Relaxed structures: InP

The outermost plane of P on both faces of a (110) film of InP was replaced by N, As or Sb. The film has 10 atoms in its cell. They relaxed, at the in-plane lattice that an earlier step gave it.

A (110) film of InP, about 10 Å thick, relaxed in PBEsol:
10
Lattice="5.8783 0 0 0 4.1566 0 0 0 21.3131" pbc="T T F"
P 4.477 0 6.275
In 3.242 2.078 6.944
In 5.739 0 8.505
P 1.336 2.078 8.584
P 4.323 0 10.657
In 2.828 2.078 10.657
P 1.336 2.078 12.73
In 5.739 0 12.808
In 3.242 2.078 14.369
P 4.477 0 15.038

A (110) film of InP, about 10 Å thick, with N for the outermost P, relaxed in PBEsol:
10
Lattice="5.8783 0 0 0 4.1566 0 0 0 21.7632" pbc="T T F"
N 4.248 0 7.174
In 3.503 2.078 7.316
In 5.735 0 8.714
P 1.34 2.078 8.725
P 4.308 0 10.882
In 2.776 2.078 10.882
In 5.735 0 13.049
P 1.34 2.078 13.038
In 3.503 2.078 14.447
N 4.248 0 14.589

A (110) film of InP, about 10 Å thick, with As for the outermost P, relaxed in PBEsol:
10
Lattice="5.8783 0 0 0 4.1566 0 0 0 21.7632" pbc="T T F"
As 4.519 0 6.367
In 3.196 2.078 7.139
In 5.737 0 8.729
P 1.336 2.078 8.821
P 4.327 0 10.882
In 2.838 2.078 10.882
P 1.336 2.078 12.942
In 5.737 0 13.034
In 3.196 2.078 14.624
As 4.519 0 15.396

A (110) film of InP, about 10 Å thick, with Sb for the outermost P, relaxed in PBEsol:
10
Lattice="5.8783 0 0 0 4.1566 0 0 0 21.7632" pbc="T T F"
Sb 4.589 0 6.124
In 3.097 2.078 7.08
In 5.74 0 8.722
P 1.34 2.078 8.848
P 4.343 0 10.882
In 2.866 2.078 10.882
P 1.34 2.078 12.915
In 5.74 0 13.041
In 3.097 2.078 14.683
Sb 4.589 0 15.64
